Relaxed structures: C8H22N2O20

Hydrostatic pressure was applied to C8H22N2O20. The atoms and the lattice relaxed at each pressure.

C8H22N2O20 (P-1), relaxed in rVV10:
{"group": "P-1", "cell": {"a": 6.205, "b": 7.194, "c": 10.462, "alpha": 94.92, "beta": 99.89, "gamma": 96.02}, "sites": [["C", "2i", 0.244, 0.6799, 0.9164], ["C", "2i", 0.2722, 0.5679, 0.0382], ["C", "2i", 0.4192, 0.9894, 0.4339], ["C", "2i", 0.494, 0.4522, 0.5633], ["H", "2i", 0.0031, 0.8676, 0.2769], ["H", "2i", 0.0946, 0.2945, 0.4328], ["H", "2i", 0.136, 0.6526, 0.726], ["H", "2i", 0.1423, 0.802, 0.5576], ["H", "2i", 0.1671, 0.2563, 0.8564], ["H", "2i", 0.2011, 0.0316, 0.8081], ["H", "2i", 0.2356, 0.2007, 0.1085], ["H", "2i", 0.2589, 0.2095, 0.7163], ["H", "2i", 0.2636, 0.9856, 0.0724], ["H", "2i", 0.3406, 0.5654, 0.2582], ["H", "2i", 0.3757, 0.0751, 0.2547], ["N", "2i", 0.1563, 0.1569, 0.7763], ["O", "2i", 0.0499, 0.7578, 0.6198], ["O", "2i", 0.1792, 0.573, 0.8056], ["O", "2i", 0.2286, 0.0751, 0.1418], ["O", "2i", 0.2329, 0.391, 0.0186], ["O", "2i", 0.2383, 0.8915, 0.4194], ["O", "2i", 0.28, 0.8536, 0.9279], ["O", "2i", 0.3315, 0.6675, 0.1472], ["O", "2i", 0.3362, 0.3341, 0.5689], ["O", "2i", 0.3374, 0.4912, 0.3441], ["O", "2i", 0.4959, 0.0815, 0.3464]]}

C8H22N2O20 (P-1), at 1.5 GPa, relaxed in rVV10 (doubtful: the cell's symmetry or starting geometry may have kept it from a lower structure):
{"group": "P-1", "cell": {"a": 5.84, "b": 7.042, "c": 10.301, "alpha": 95.84, "beta": 98.44, "gamma": 93.8}, "sites": [["C", "2i", 0.2508, 0.6872, 0.9156], ["C", "2i", 0.2716, 0.5777, 0.0405], ["C", "2i", 0.4169, 0.9912, 0.4336], ["C", "2i", 0.4925, 0.4531, 0.5638], ["H", "2i", 0.0042, 0.8623, 0.2797], ["H", "2i", 0.0983, 0.3054, 0.437], ["H", "2i", 0.1263, 0.6812, 0.6967], ["H", "2i", 0.1517, 0.8098, 0.5535], ["H", "2i", 0.1615, 0.2706, 0.8548], ["H", "2i", 0.2094, 0.0384, 0.8157], ["H", "2i", 0.2401, 0.2181, 0.1066], ["H", "2i", 0.2649, 0.9885, 0.063], ["H", "2i", 0.2719, 0.2106, 0.7176], ["H", "2i", 0.3309, 0.5781, 0.2567], ["H", "2i", 0.3416, 0.0792, 0.2279], ["N", "2i", 0.1591, 0.1629, 0.7777], ["O", "2i", 0.0487, 0.7584, 0.6164], ["O", "2i", 0.1976, 0.5851, 0.8048], ["O", "2i", 0.2241, 0.0858, 0.1363], ["O", "2i", 0.2259, 0.8924, 0.4246], ["O", "2i", 0.2398, 0.3972, 0.0223], ["O", "2i", 0.288, 0.8673, 0.9329], ["O", "2i", 0.3189, 0.6802, 0.1516], ["O", "2i", 0.3212, 0.342, 0.5703], ["O", "2i", 0.3299, 0.4989, 0.3451], ["O", "2i", 0.4904, 0.079, 0.344]]}

C8H22N2O20 (P-1), at 3 GPa, relaxed in rVV10:
{"group": "P-1", "cell": {"a": 5.682, "b": 6.986, "c": 10.218, "alpha": 96.88, "beta": 97.63, "gamma": 92.66}, "sites": [["C", "2i", 0.2558, 0.6871, 0.9169], ["C", "2i", 0.2715, 0.5806, 0.0425], ["C", "2i", 0.4146, 0.993, 0.4341], ["C", "2i", 0.4933, 0.4531, 0.5638], ["H", "2i", 0.0014, 0.8648, 0.2796], ["H", "2i", 0.0989, 0.309, 0.4366], ["H", "2i", 0.1294, 0.6796, 0.6966], ["H", "2i", 0.1522, 0.8109, 0.5544], ["H", "2i", 0.1617, 0.2702, 0.8569], ["H", "2i", 0.2172, 0.0361, 0.8165], ["H", "2i", 0.2349, 0.2229, 0.1086], ["H", "2i", 0.2638, 0.9912, 0.0634], ["H", "2i", 0.2801, 0.2091, 0.7191], ["H", "2i", 0.3252, 0.5818, 0.2583], ["H", "2i", 0.3345, 0.0835, 0.2291], ["N", "2i", 0.1638, 0.161, 0.7789], ["O", "2i", 0.0485, 0.7569, 0.6178], ["O", "2i", 0.2025, 0.5825, 0.8055], ["O", "2i", 0.2161, 0.0899, 0.1376], ["O", "2i", 0.2204, 0.8946, 0.4256], ["O", "2i", 0.2403, 0.3987, 0.0243], ["O", "2i", 0.297, 0.8681, 0.9342], ["O", "2i", 0.3154, 0.6856, 0.1546], ["O", "2i", 0.3186, 0.3434, 0.5713], ["O", "2i", 0.3243, 0.5007, 0.3459], ["O", "2i", 0.4876, 0.083, 0.3449]]}

C8H22N2O20 (P-1), at 4.5 GPa, relaxed in rVV10:
{"group": "P-1", "cell": {"a": 5.565, "b": 6.941, "c": 10.156, "alpha": 97.66, "beta": 97.22, "gamma": 91.88}, "sites": [["C", "2i", 0.2593, 0.6864, 0.9177], ["C", "2i", 0.2712, 0.5825, 0.0441], ["C", "2i", 0.4123, 0.9945, 0.4346], ["C", "2i", 0.4942, 0.4532, 0.5638], ["H", "2i", 0.0027, 0.1326, 0.7197], ["H", "2i", 0.0985, 0.312, 0.437], ["H", "2i", 0.1321, 0.6772, 0.6966], ["H", "2i", 0.1536, 0.8113, 0.5554], ["H", "2i", 0.1625, 0.2689, 0.8586], ["H", "2i", 0.2246, 0.0335, 0.8171], ["H", "2i", 0.2303, 0.2258, 0.1098], ["H", "2i", 0.2626, 0.9925, 0.0636], ["H", "2i", 0.2888, 0.2078, 0.721], ["H", "2i", 0.3195, 0.5846, 0.2598], ["H", "2i", 0.3278, 0.0863, 0.23], ["N", "2i", 0.1689, 0.1589, 0.7797], ["O", "2i", 0.0492, 0.7551, 0.6187], ["O", "2i", 0.2053, 0.5795, 0.8058], ["O", "2i", 0.209, 0.0922, 0.1381], ["O", "2i", 0.2154, 0.8963, 0.4265], ["O", "2i", 0.2411, 0.3994, 0.0259], ["O", "2i", 0.3043, 0.868, 0.935], ["O", "2i", 0.3119, 0.6898, 0.1569], ["O", "2i", 0.3166, 0.3448, 0.5723], ["O", "2i", 0.3187, 0.5023, 0.3467], ["O", "2i", 0.4843, 0.0864, 0.3458]]}
